Relaxed structures: MoPAs

In MoPAs, every P atom was replaced by N, Sb or Bi. Each began in the structure of MoPAs, and the atoms and the lattice relaxed within its symmetry.

MoPAs (C2/m), relaxed in r2SCAN+SOC (our DFT code):
{"group": "C2/m", "cell": {"a": 8.802, "b": 3.259, "c": 7.607, "beta": 120.14}, "sites": [["As", "4i", 0.0969, 0.5, 0.3928], ["Mo", "4i", 0.1626, 0, 0.7144], ["P", "4i", 0.1379, 0, 0.0252]]}

MoPAs (C2/m), relaxed in OFR2 (VASP):
{"group": "C2/m", "cell": {"a": 8.801, "b": 3.248, "c": 7.58, "beta": 120.16}, "sites": [["As", "4i", 0.0967, 0.5, 0.3915], ["Mo", "4i", 0.1623, 0, 0.7139], ["P", "4i", 0.138, 0, 0.0255]]}

MoPAs (C2/m), relaxed in HSE06 (our DFT code):
{"group": "C2/m", "cell": {"a": 8.753, "b": 3.211, "c": 7.576, "beta": 120.26}, "sites": [["As", "4i", 0.0962, 0.5, 0.391], ["Mo", "4i", 0.1634, 0, 0.7147], ["P", "4i", 0.1368, 0, 0.0237]]}

MoPAs (C2/m), relaxed in LDA (CP2K):
{"group": "C2/m", "cell": {"a": 8.719, "b": 3.203, "c": 7.524, "beta": 120.12}, "sites": [["As", "4i", 0.0976, 0.5, 0.391], ["Mo", "4i", 0.1622, 0, 0.7139], ["P", "4i", 0.1379, 0, 0.0248]]}

MoNAs (C2/m), relaxed in PBEsol (our DFT code):
{"group": "C2/m", "cell": {"a": 9.204, "b": 3.159, "c": 6.665, "beta": 123.56}, "sites": [["As", "4i", 0.1025, 0.5, 0.3872], ["Mo", "4i", 0.1767, 0, 0.7607], ["N", "4i", 0.1718, 0, 0.0587]]}

MoNAs (C2/m), relaxed in HSE06 (our DFT code):
{"group": "C2/m", "cell": {"a": 9.218, "b": 3.163, "c": 6.681, "beta": 123.66}, "sites": [["As", "4i", 0.1041, 0.5, 0.3909], ["Mo", "4i", 0.1766, 0, 0.7618], ["N", "4i", 0.174, 0, 0.0585]]}

MoSbAs (C2/m), unstable to distortion according to a learned potential, relaxed in PBEsol (our DFT code):
{"group": "C2/m", "cell": {"a": 9.695, "b": 3.393, "c": 7.862, "beta": 117.77}, "sites": [["As", "4i", 0.0984, 0.5, 0.4005], ["Mo", "4i", 0.1367, 0, 0.6821], ["Sb", "4i", 0.1537, 0, 0.0503]]}

MoSbAs (C2/m), unstable to distortion according to a learned potential, relaxed in HSE06 (our DFT code):
{"group": "C2/m", "cell": {"a": 9.68, "b": 3.397, "c": 7.915, "beta": 118.33}, "sites": [["As", "4i", 0.0964, 0.5, 0.4001], ["Mo", "4i", 0.138, 0, 0.6841], ["Sb", "4i", 0.1526, 0, 0.0468]]}

MoBiAs (C2/m), unstable to distortion according to a learned potential, relaxed in PBEsol (our DFT code):
{"group": "C2/m", "cell": {"a": 11.719, "b": 3.195, "c": 8.355, "beta": 122.55}, "sites": [["As", "4i", 0.0848, 0.5, 0.4076], ["Bi", "4i", 0.1514, 0, 0.0517], ["Mo", "4i", 0.1151, 0, 0.6711]]}

MoBiAs (C2/m), unstable to distortion according to a learned potential, relaxed in r2SCAN+SOC (our DFT code):
{"group": "C2/m", "cell": {"a": 12.316, "b": 3.226, "c": 8.636, "beta": 124.89}, "sites": [["As", "4i", 0.0815, 0.5, 0.4139], ["Bi", "4i", 0.1531, 0, 0.0507], ["Mo", "4i", 0.1124, 0, 0.6713]]}

MoBiAs (C2/m), unstable to distortion according to a learned potential, relaxed in OFR2 (VASP):
{"group": "C2/m", "cell": {"a": 11.87, "b": 3.205, "c": 8.469, "beta": 123.51}, "sites": [["As", "4i", 0.0846, 0.5, 0.4106], ["Bi", "4i", 0.151, 0, 0.0491], ["Mo", "4i", 0.1147, 0, 0.6717]]}

MoBiAs (C2/m), unstable to distortion according to a learned potential, relaxed in HSE06 (our DFT code):
{"group": "C2/m", "cell": {"a": 12.027, "b": 3.196, "c": 8.545, "beta": 124.3}, "sites": [["As", "4i", 0.0838, 0.5, 0.4123], ["Bi", "4i", 0.1512, 0, 0.0467], ["Mo", "4i", 0.1135, 0, 0.6694]]}

MoBiAs (C2/m), unstable to distortion according to a learned potential, relaxed in LDA (CP2K):
{"group": "C2/m", "cell": {"a": 11.635, "b": 3.18, "c": 8.329, "beta": 122.88}, "sites": [["As", "4i", 0.0867, 0.5, 0.4091], ["Bi", "4i", 0.15, 0, 0.0499], ["Mo", "4i", 0.1154, 0, 0.6718]]}
